Trigonal Tl4CsH5 from first principles

Tl4CsH5 was built from Rb4KH5 (R-3m) by replacing K by Cs, then replacing Rb by Tl.

How was it computed?
The geometry is from r2SCAN (VASP, 520 eV cutoff) under symmetry constraints. Values from PBEsol (VASP) follow a separate relaxation.

Computing times, on virtual CPUs of a shared Intel Xeon server
Method | k-points | One run
r2SCAN (VASP) | 8×8×8 | 3.4 min on 4 CPUs
PBEsol (VASP) | 8×8×8 | 2.4 min on 2 CPUs
HSE06 (VASP) | 4×4×4 | 8.6 min on 16 CPUs
One run is the wall time to compute the 10-atom cell from scratch, at fixed geometry with those k-points, plus any analysis of its bands, orbitals and charges, which differs between methods.

An atom moved by 0.9 Å as the cell relaxed, so its bonds may not be those that it was built with. A machine-learned potential finds that this structure, once disturbed, distorts and gains at least 123 meV per atom. The density of states is a broadened average over interpolated bands, and can be 20% or more from the value at the Fermi level itself.

Where are the atoms?
The crystal is trigonal (R-3m). Its primitive cell in extended XYZ format, in Å:
10
Lattice="-3.7683 0 0 1.8842 -3.2635 0 1.8842 1.0878 16.2161" pbc="T T T"
H 1.884 -1.088 8.108
H 0 0 4.009
H 0 -2.176 12.207
H 0 0 14.222
H 0 -2.176 1.994
Cs 0 0 0
Tl 0 0 9.605
Tl 0 -2.176 6.612
Tl -1.884 -1.088 3.41
Tl 1.884 -1.088 12.806

What does the calculation predict?
Method | Formation energy (eV/atom) | Volume per atom (Å³) | Density of states at E_F (states/eV per atom)
r2SCAN | 0.317 | 19.94 | 0.16
PBEsol | 0.294 | 18.65 | 0.14

It has no band gap in r2SCAN, and the states at the Fermi level are mainly Tl p and Tl s. The machine-learned potential PET-MAD-S 1.6 has no result, as it relaxes the crystal to another structure.

What is known of its stability?
In r2SCAN it is unstable against its elements.